Relaxed structures: Al2AsSb

Films of Al2AsSb with (11-20) faces were cut to different thicknesses. Each has the bulk's composition, and bare surfaces. The in-plane lattice was held at the bulk's, and all atoms relaxed.

The (11-20) surface of Al2AsSb (P3m1), 6.3 Å film, relaxed in r2SCAN (VASP):
12
Lattice="6.9032 0 0 0 7.2393 0 0 0 17.1763" pbc="T T F"
Sb 5.912 5.842 6.151
As 2.463 1.297 6.42
Al 0.145 0.84 6.885
Al 3.465 6.412 6.981
Al 3.103 2.336 8.588
Sb 5.834 2.485 8.588
As 2.409 4.82 8.588
Al 6.794 5.014 8.588
Al 3.465 6.412 10.195
Al 0.145 0.84 10.291
As 2.463 1.297 10.756
Sb 5.912 5.842 11.026

The (11-20) surface of Al2AsSb (P3m1), 8.4 Å film, relaxed in r2SCAN (VASP):
16
Lattice="6.9032 0 0 0 7.2393 0 0 0 19.2645" pbc="T T F"
Sb 5.919 5.888 6.043
As 2.472 1.253 6.519
Al 0.163 0.787 7.004
Al 3.54 6.404 7.081
Al 6.838 4.944 8.383
Al 3.153 2.392 8.581
Sb 5.865 2.469 8.64
As 2.425 4.819 8.582
Sb 5.865 6.089 10.624
As 2.425 1.199 10.683
Al 3.153 6.012 10.683
Al 6.838 1.325 10.881
Al 3.54 2.785 12.184
Al 0.163 4.407 12.26
As 2.472 4.873 12.745
Sb 5.919 2.268 13.222

The (11-20) surface of Al2AsSb (P3m1), 10.4 Å film, relaxed in r2SCAN (VASP):
20
Lattice="6.9032 0 0 0 7.2393 0 0 0 21.3526" pbc="T T F"
Sb 5.931 5.852 6.08
As 2.499 1.247 6.523
Al 0.182 0.78 6.943
Al 3.56 6.406 7.112
Al 6.856 4.938 8.434
Sb 5.867 2.477 8.522
Al 3.171 2.387 8.594
As 2.441 4.812 8.625
As 2.442 1.227 10.676
Al 6.862 1.274 10.676
Al 3.18 6.05 10.676
Sb 5.887 6.045 10.676
As 2.441 4.812 12.727
Al 3.171 2.387 12.759
Sb 5.867 2.477 12.83
Al 6.856 4.938 12.919
Al 3.56 6.406 14.241
Al 0.182 0.78 14.41
As 2.499 1.247 14.83
Sb 5.931 5.852 15.272

The (11-20) surface of Al2AsSb (P3m1), 12.5 Å film, relaxed in r2SCAN (VASP):
24
Lattice="6.9032 0 0 0 7.2393 0 0 0 23.4408" pbc="T T F"
Sb 5.939 5.859 6.025
As 2.502 1.233 6.575
Al 0.18 0.764 6.964
Al 3.583 6.387 7.116
Al 6.876 4.926 8.363
Al 3.186 2.391 8.631
Sb 5.882 2.473 8.553
As 2.453 4.811 8.636
Sb 5.889 6.057 10.573
As 2.451 1.219 10.716
Al 6.875 1.265 10.711
Al 3.197 6.051 10.693
Al 3.197 2.431 12.748
As 2.451 4.839 12.724
Al 6.875 4.885 12.729
Sb 5.889 2.437 12.868
As 2.453 1.191 14.805
Al 3.186 6.011 14.81
Sb 5.882 6.092 14.888
Al 6.876 1.306 15.078
Al 3.583 2.768 16.325
Al 0.18 4.384 16.477
As 2.502 4.852 16.866
Sb 5.939 2.239 17.416

The (11-20) surface of Al2AsSb (P3m1), 12.5 Å film, relaxed in PBEsol (GPAW):
24
Lattice="6.8813 0 0 0 7.2258 0 0 0 23.4408" pbc="T T F"
Sb 5.926 5.851 6.019
As 2.504 1.237 6.567
Al 0.187 0.735 7.032
Al 3.607 6.392 7.164
Al 6.845 4.928 8.351
Al 3.172 2.375 8.639
Sb 5.859 2.479 8.573
As 2.441 4.791 8.639
Sb 5.861 6.052 10.555
As 2.438 1.21 10.721
Al 6.837 1.271 10.727
Al 3.18 6.033 10.688
As 2.438 4.823 12.72
Al 6.837 4.884 12.714
Al 3.18 2.421 12.753
Sb 5.861 2.439 12.886
As 2.441 1.179 14.802
Al 3.172 5.988 14.801
Sb 5.859 6.091 14.867
Al 6.845 1.315 15.09
Al 3.607 2.779 16.277
Al 0.187 4.348 16.409
As 2.504 4.849 16.874
Sb 5.926 2.238 17.422
